Relaxed structures: Hg5ZnTe6

In Hg5ZnTe6, one Hg atom in 15 (site 3 of 5) was replaced by Ag, Cd or In. All runs used one cell of 36 atoms, in which the atoms and the lattice relaxed.

Hg5ZnTe6 (P3m1), relaxed in r2SCAN+SOC:
{"group": "P3m1", "cell": {"a": 4.578, "c": 22.504}, "sites": [["Hg", "1a", 0, 0, 0.0056], ["Hg", "1a", 0, 0, 0.4962], ["Hg", "1b", "1/3", "2/3", 0.3261], ["Hg", "1b", "1/3", "2/3", 0.8361], ["Hg", "1c", "2/3", "1/3", 0.6661], ["Te", "1a", 0, 0, 0.371], ["Te", "1a", 0, 0, 0.8803], ["Te", "1b", "1/3", "2/3", 0.2003], ["Te", "1b", "1/3", "2/3", 0.7106], ["Te", "1c", "2/3", "1/3", 0.0495], ["Te", "1c", "2/3", "1/3", 0.5408], ["Zn", "1c", "2/3", "1/3", 0.1673]]}

Ag substituting for Hg (site 3 of 5) in Hg5ZnTe6 (P3m1), 1 in 15, relaxed in r2SCAN:
{"group": "P31m", "cell": {"a": 7.929, "c": 22.454}, "sites": [["Ag", "1a", 0, 0, 0.666], ["Hg", "2b", "1/3", "2/3", 0.67], ["Hg", "3c", 0, 0.3297, 0.4985], ["Hg", "3c", 0, 0.3335, 0.0043], ["Hg", "3c", 0, 0.6617, 0.8328], ["Hg", "3c", 0, 0.6678, 0.3271], ["Te", "1a", 0, 0, 0.0494], ["Te", "1a", 0, 0, 0.5434], ["Te", "2b", "1/3", "2/3", 0.0494], ["Te", "2b", "1/3", "2/3", 0.542], ["Te", "3c", 0, 0.3306, 0.8792], ["Te", "3c", 0, 0.3341, 0.3716], ["Te", "3c", 0, 0.6667, 0.2004], ["Te", "3c", 0, 0.6749, 0.7084], ["Zn", "1a", 0, 0, 0.1672], ["Zn", "2b", "1/3", "2/3", 0.1673]]}

Ag substituting for Hg (site 3 of 5) in Hg5ZnTe6 (P3m1), 1 in 15, relaxed in PBEsol:
{"group": "P31m", "cell": {"a": 7.865, "c": 22.214}, "sites": [["Ag", "1a", 0, 0, 0.6665], ["Hg", "2b", "1/3", "2/3", 0.6696], ["Hg", "3c", 0, 0.3295, 0.4986], ["Hg", "3c", 0, 0.3335, 0.0044], ["Hg", "3c", 0, 0.6632, 0.833], ["Hg", "3c", 0, 0.6676, 0.3273], ["Te", "1a", 0, 0, 0.0491], ["Te", "1a", 0, 0, 0.5442], ["Te", "2b", "1/3", "2/3", 0.0491], ["Te", "2b", "1/3", "2/3", 0.5418], ["Te", "3c", 0, 0.3313, 0.8788], ["Te", "3c", 0, 0.3339, 0.3718], ["Te", "3c", 0, 0.6667, 0.2004], ["Te", "3c", 0, 0.6759, 0.708], ["Zn", "1a", 0, 0, 0.1675], ["Zn", "2b", "1/3", "2/3", 0.1676]]}

Ag substituting for Hg (site 3 of 5) in Hg5ZnTe6 (P3m1), 1 in 15, relaxed in r2SCAN+SOC:
{"group": "P31m", "cell": {"a": 7.903, "c": 22.463}, "sites": [["Ag", "1a", 0, 0, 0.6654], ["Hg", "2b", "1/3", "2/3", 0.6705], ["Hg", "3c", 0, 0.3307, 0.4984], ["Hg", "3c", 0, 0.3335, 0.0039], ["Hg", "3c", 0, 0.6624, 0.8326], ["Hg", "3c", 0, 0.6676, 0.3269], ["Te", "1a", 0, 0, 0.0492], ["Te", "1a", 0, 0, 0.5426], ["Te", "2b", "1/3", "2/3", 0.0492], ["Te", "2b", "1/3", "2/3", 0.5423], ["Te", "3c", 0, 0.331, 0.8792], ["Te", "3c", 0, 0.3341, 0.3719], ["Te", "3c", 0, 0.6667, 0.2007], ["Te", "3c", 0, 0.6745, 0.7086], ["Zn", "1a", 0, 0, 0.1672], ["Zn", "2b", "1/3", "2/3", 0.1673]]}

Cd substituting for Hg (site 3 of 5) in Hg5ZnTe6 (P3m1), 1 in 15, relaxed in r2SCAN:
{"group": "P31m", "cell": {"a": 7.951, "c": 22.574}, "sites": [["Cd", "1a", 0, 0, 0.6666], ["Hg", "2b", "1/3", "2/3", 0.666], ["Hg", "3c", 0, 0.333, 0.4961], ["Hg", "3c", 0, "1/3", 0.0058], ["Hg", "3c", 0, 0.6665, 0.3258], ["Hg", "3c", 0, 0.6667, 0.8361], ["Te", "1a", 0, 0, 0.0499], ["Te", "1a", 0, 0, 0.5411], ["Te", "2b", "1/3", "2/3", 0.0499], ["Te", "2b", "1/3", "2/3", 0.5406], ["Te", "3c", 0, 0.3332, 0.3708], ["Te", "3c", 0, 0.3335, 0.8805], ["Te", "3c", 0, 0.6666, 0.2], ["Te", "3c", 0, 0.667, 0.7106], ["Zn", "1a", 0, 0, 0.1672], ["Zn", "2b", "1/3", "2/3", 0.1672]]}

Cd substituting for Hg (site 3 of 5) in Hg5ZnTe6 (P3m1), 1 in 15, relaxed in PBEsol:
{"group": "P31m", "cell": {"a": 7.879, "c": 22.342}, "sites": [["Cd", "1a", 0, 0, 0.6665], ["Hg", "2b", "1/3", "2/3", 0.6661], ["Hg", "3c", 0, 0.3331, 0.4962], ["Hg", "3c", 0, 0.3333, 0.0058], ["Hg", "3c", 0, 0.6666, 0.3259], ["Hg", "3c", 0, 0.6668, 0.8361], ["Te", "1a", 0, 0, 0.0498], ["Te", "1a", 0, 0, 0.541], ["Te", "2b", "1/3", "2/3", 0.0498], ["Te", "2b", "1/3", "2/3", 0.5406], ["Te", "3c", 0, 0.3333, 0.3708], ["Te", "3c", 0, 0.3336, 0.8804], ["Te", "3c", 0, 0.6667, 0.1999], ["Te", "3c", 0, 0.6671, 0.7105], ["Zn", "1a", 0, 0, 0.1676], ["Zn", "2b", "1/3", "2/3", 0.1676]]}

Cd substituting for Hg (site 3 of 5) in Hg5ZnTe6 (P3m1), 1 in 15, relaxed in r2SCAN+SOC:
{"group": "P31m", "cell": {"a": 7.93, "c": 22.506}, "sites": [["Cd", "1a", 0, 0, 0.6665], ["Hg", "2b", "1/3", "2/3", 0.666], ["Hg", "3c", 0, 0.3333, 0.4962], ["Hg", "3c", 0, 0.3333, 0.0056], ["Hg", "3c", 0, 0.6665, 0.8362], ["Hg", "3c", 0, 0.6665, 0.3261], ["Te", "1a", 0, 0, 0.0496], ["Te", "1a", 0, 0, 0.5407], ["Te", "2b", "1/3", "2/3", 0.0495], ["Te", "2b", "1/3", "2/3", 0.5406], ["Te", "3c", 0, 0.3333, 0.3709], ["Te", "3c", 0, 0.3333, 0.8803], ["Te", "3c", 0, 0.6662, 0.7106], ["Te", "3c", 0, 0.6667, 0.2004], ["Zn", "1a", 0, 0, 0.1673], ["Zn", "2b", "1/3", "2/3", 0.1673]]}

Cd substituting for Hg (site 3 of 5) in Hg5ZnTe6 (P3m1), 1 in 15, relaxed in B3LYP:
{"group": "P31m", "cell": {"a": 8.152, "c": 22.849}, "sites": [["Cd", "1a", 0, 0, 0.6673], ["Hg", "2b", "1/3", "2/3", 0.6665], ["Hg", "3c", 0, 0.3326, 0.4974], ["Hg", "3c", 0, 0.3334, 0.0055], ["Hg", "3c", 0, 0.6665, 0.8362], ["Hg", "3c", 0, 0.6668, 0.3278], ["Te", "1a", 0, 0, 0.0486], ["Te", "1a", 0, 0, 0.5409], ["Te", "2b", "1/3", "2/3", 0.0487], ["Te", "2b", "1/3", "2/3", 0.5399], ["Te", "3c", 0, 0.3334, 0.3707], ["Te", "3c", 0, 0.3334, 0.8792], ["Te", "3c", 0, 0.6667, 0.201], ["Te", "3c", 0, 0.6674, 0.7096], ["Zn", "1a", 0, 0, 0.1669], ["Zn", "2b", "1/3", "2/3", 0.1669]]}

In substituting for Hg (site 3 of 5) in Hg5ZnTe6 (P3m1), 1 in 15, relaxed in r2SCAN:
{"group": "P31m", "cell": {"a": 8.034, "c": 22.325}, "sites": [["Hg", "2b", "1/3", "2/3", 0.6644], ["Hg", "3c", 0, 0.3335, 0.0084], ["Hg", "3c", 0, 0.3368, 0.4958], ["Hg", "3c", 0, 0.6642, 0.3263], ["Hg", "3c", 0, 0.6719, 0.8418], ["In", "1a", 0, 0, 0.6666], ["Te", "1a", 0, 0, 0.0485], ["Te", "1a", 0, 0, 0.5399], ["Te", "2b", "1/3", "2/3", 0.0487], ["Te", "2b", "1/3", "2/3", 0.5384], ["Te", "3c", 0, 0.3313, 0.3694], ["Te", "3c", 0, 0.3369, 0.8793], ["Te", "3c", 0, 0.6665, 0.1987], ["Te", "3c", 0, 0.6683, 0.71], ["Zn", "1a", 0, 0, 0.1678], ["Zn", "2b", "1/3", "2/3", 0.1678]]}

In substituting for Hg (site 3 of 5) in Hg5ZnTe6 (P3m1), 1 in 15, relaxed in PBEsol:
{"group": "P31m", "cell": {"a": 7.959, "c": 22.096}, "sites": [["Hg", "2b", "1/3", "2/3", 0.6643], ["Hg", "3c", 0, 0.3335, 0.0082], ["Hg", "3c", 0, 0.3365, 0.4955], ["Hg", "3c", 0, 0.6647, 0.3262], ["Hg", "3c", 0, 0.6711, 0.8413], ["In", "1a", 0, 0, 0.6666], ["Te", "1a", 0, 0, 0.049], ["Te", "1a", 0, 0, 0.5391], ["Te", "2b", "1/3", "2/3", 0.0492], ["Te", "2b", "1/3", "2/3", 0.5382], ["Te", "3c", 0, 0.3316, 0.3691], ["Te", "3c", 0, 0.3364, 0.8794], ["Te", "3c", 0, 0.6664, 0.7103], ["Te", "3c", 0, 0.6665, 0.1985], ["Zn", "1a", 0, 0, 0.1689], ["Zn", "2b", "1/3", "2/3", 0.1689]]}

In substituting for Hg (site 3 of 5) in Hg5ZnTe6 (P3m1), 1 in 15, relaxed in r2SCAN+SOC:
{"group": "P31m", "cell": {"a": 8.013, "c": 22.252}, "sites": [["Hg", "2b", "1/3", "2/3", 0.6643], ["Hg", "3c", 0, 0.3335, 0.0082], ["Hg", "3c", 0, 0.3368, 0.496], ["Hg", "3c", 0, 0.6646, 0.3267], ["Hg", "3c", 0, 0.671, 0.8416], ["In", "1a", 0, 0, 0.6667], ["Te", "1a", 0, 0, 0.048], ["Te", "1a", 0, 0, 0.5394], ["Te", "2b", "1/3", "2/3", 0.0482], ["Te", "2b", "1/3", "2/3", 0.5383], ["Te", "3c", 0, 0.3316, 0.3696], ["Te", "3c", 0, 0.3362, 0.8791], ["Te", "3c", 0, 0.6665, 0.1991], ["Te", "3c", 0, 0.667, 0.71], ["Zn", "1a", 0, 0, 0.1678], ["Zn", "2b", "1/3", "2/3", 0.1678]]}
